Relaxed structures: Au2Cu2InSn

Shear strain was applied to Au2Cu2InSn between [110] and [001]. The strain is the decrease of the right angle between them, in hundredths of a radian. Only the atoms relaxed in the strained cells.

Au2Cu2InSn (I4mm), relaxed in r2SCAN (VASP):
{"group": "I4mm", "cell": {"a": 4.025, "c": 13.261}, "sites": [["Au", "2a", 0, 0, 0.1303], ["Au", "2a", 0, 0, 0.8693], ["Cu", "4b", 0, 0.5, 0.4995], ["In", "2a", 0, 0, 0.3402], ["Sn", "2a", 0, 0, 0.6613]]}

Au2Cu2InSn (I4mm), relaxed in PBE (SIESTA):
{"group": "I4mm", "cell": {"a": 4.077, "c": 13.532}, "sites": [["Au", "2a", 0, 0, 0.1281], ["Au", "2a", 0, 0, 0.8719], ["Cu", "4b", 0, 0.5, 0.4996], ["In", "2a", 0, 0, 0.3373], ["Sn", "2a", 0, 0, 0.6635]]}

Au2Cu2InSn (I4mm), +1.12% shear strain between [110] and [001], relaxed in r2SCAN (VASP):
{"group": "Cm", "cell": {"a": 5.692, "b": 5.692, "c": 7.187, "beta": 112.69}, "sites": [["Au", "2a", 0.1301, 0, 0.2605], ["Au", "2a", 0.3726, 0.5, 0.7387], ["Cu", "4b", 0.2476, 0.2532, 0.9989], ["In", "2a", 0.3425, 0, 0.6804], ["Sn", "2a", 0.1597, 0.5, 0.3226]]}

Au2Cu2InSn (I4mm), +1.12% shear strain between [110] and [001], relaxed in PBEsol (GPAW):
{"group": "Cm", "cell": {"a": 5.646, "b": 5.646, "c": 7.169, "beta": 112.55}, "sites": [["Au", "2a", 0.129, 0, 0.2617], ["Au", "2a", 0.3711, 0.5, 0.7375], ["Cu", "4b", 0.2491, 0.2505, 0.9988], ["In", "2a", 0.3422, 0, 0.6796], ["Sn", "2a", 0.1594, 0.5, 0.3235]]}

Au2Cu2InSn (I4mm), +1.12% shear strain between [110] and [001], relaxed in PBE (SIESTA):
{"group": "Cm", "cell": {"a": 5.765, "b": 5.765, "c": 7.325, "beta": 112.53}, "sites": [["Au", "2a", 0.1259, 0, 0.2562], ["Au", "2a", 0.3743, 0.5, 0.7437], ["Cu", "4b", 0.2494, 0.2502, 0.9991], ["In", "2a", 0.34, 0, 0.6747], ["Sn", "2a", 0.1609, 0.5, 0.327]]}

Au2Cu2InSn (I4mm), +2.25% shear strain between [110] and [001], relaxed in r2SCAN (VASP):
{"group": "Cm", "cell": {"a": 5.693, "b": 5.692, "c": 7.158, "beta": 112.14}, "sites": [["Au", "2a", 0.1286, 0, 0.2606], ["Au", "2a", 0.3747, 0.5, 0.7385], ["Cu", "4b", 0.2472, 0.2538, 0.9989], ["In", "2a", 0.3447, 0, 0.6805], ["Sn", "2a", 0.1576, 0.5, 0.3226]]}

Au2Cu2InSn (I4mm), +2.25% shear strain between [110] and [001], relaxed in PBEsol (GPAW):
{"group": "Cm", "cell": {"a": 5.647, "b": 5.646, "c": 7.139, "beta": 112.0}, "sites": [["Au", "2a", 0.1273, 0, 0.2618], ["Au", "2a", 0.3734, 0.5, 0.7373], ["Cu", "4b", 0.2489, 0.251, 0.9988], ["In", "2a", 0.3447, 0, 0.6798], ["Sn", "2a", 0.157, 0.5, 0.3234]]}

Au2Cu2InSn (I4mm), +2.25% shear strain between [110] and [001], relaxed in PBE (SIESTA):
{"group": "Cm", "cell": {"a": 5.766, "b": 5.765, "c": 7.295, "beta": 111.98}, "sites": [["Au", "2a", 0.1236, 0, 0.2564], ["Au", "2a", 0.3767, 0.5, 0.7436], ["Cu", "4b", 0.2495, 0.2501, 0.9992], ["In", "2a", 0.3426, 0, 0.6748], ["Sn", "2a", 0.1582, 0.5, 0.3269]]}

Au2Cu2InSn (I4mm), +3.38% shear strain between [110] and [001], relaxed in r2SCAN (VASP):
{"group": "Cm", "cell": {"a": 5.693, "b": 5.692, "c": 7.128, "beta": 111.59}, "sites": [["Au", "2a", 0.127, 0, 0.2608], ["Au", "2a", 0.3766, 0.5, 0.7382], ["Cu", "4b", 0.247, 0.2541, 0.9989], ["In", "2a", 0.347, 0, 0.6807], ["Sn", "2a", 0.1553, 0.5, 0.3224]]}

Au2Cu2InSn (I4mm), +3.38% shear strain between [110] and [001], relaxed in PBEsol (GPAW):
{"group": "Cm", "cell": {"a": 5.647, "b": 5.646, "c": 7.11, "beta": 111.45}, "sites": [["Au", "2a", 0.1256, 0, 0.2621], ["Au", "2a", 0.3756, 0.5, 0.737], ["Cu", "4b", 0.2486, 0.2514, 0.9988], ["In", "2a", 0.3472, 0, 0.68], ["Sn", "2a", 0.1546, 0.5, 0.3232]]}

Au2Cu2InSn (I4mm), +3.38% shear strain between [110] and [001], relaxed in PBE (SIESTA):
{"group": "Cm", "cell": {"a": 5.766, "b": 5.765, "c": 7.266, "beta": 111.43}, "sites": [["Au", "2a", 0.1216, 0, 0.2566], ["Au", "2a", 0.3791, 0.5, 0.7434], ["Cu", "4b", 0.2493, 0.2505, 0.9991], ["In", "2a", 0.3454, 0, 0.675], ["Sn", "2a", 0.1554, 0.5, 0.3267]]}
